NaBiTe2 (R3m)

This crystal was derived from CuBiTe2 (R3m; itself made from MnTe by substitution) by replacing Cu by Na.

Method
The geometry is from PBEsol (VASP, 500 eV cutoff) under symmetry constraints. Values from the machine-learned potential PET-OMat-S follow a separate relaxation.

Computing times, on virtual CPUs of a shared server
Method | k-points | One run
PBEsol (VASP) | 10×10×10 | 3.8 min on 1 CPU
PET-OMat-S | n/a | under 1 s on 1 CPU
One run is the wall time to compute the 4-atom cell from scratch, at fixed geometry with those k-points, plus any analysis of its bands, orbitals and charges, which differs between methods.

The cell's proportions changed by 40% as it relaxed. Spin-orbit coupling is left out of the properties listed below, though the crystal holds Bi and Te. In PBEsol, the conduction edge lies off the points of symmetry and was only roughly located, which at times puts the electron mass 10% or more off. In PBEsol, the valence edge lies off the points of symmetry and was only roughly located, which at times puts the hole mass 10% or more off.

Structure
Trigonal, R3m (No. 160, hexagonal axes), with a = 5.247 Å, c = 20.110 Å
Na 3a (0, 0, 0.5209)
Te 3a (0, 0, 0.8629), 3a (0, 0, 0.3635)
Bi 3a (0, 0, 0.0027)

Na has 4 Te at 3.03 to 3.17 Å; Bi has 4 Te at 2.81 to 3.08 Å.

Properties
Property | Method and value
Band gap (eV) | PBEsol gives 0.86
Formation energy (eV/atom) | PBEsol gives −0.305, PET-OMat-S gives −0.383
Volume per atom (Å³) | PBEsol gives 39.95, PET-OMat-S gives 43.78
Bulk modulus (GPa) | PET-OMat-S gives 16
Harmonic-mean electron mass (m_e) | PBEsol gives 0.361
Harmonic-mean hole mass (m_e) | PBEsol gives 0.29

In PBEsol the gap is indirect; the valence edge is mainly Te p; the conduction edge is mainly Bi p and Te p.

Stability
At 0 K, PET-OMat-S finds no imaginary vibration in a supercell of 32 atoms.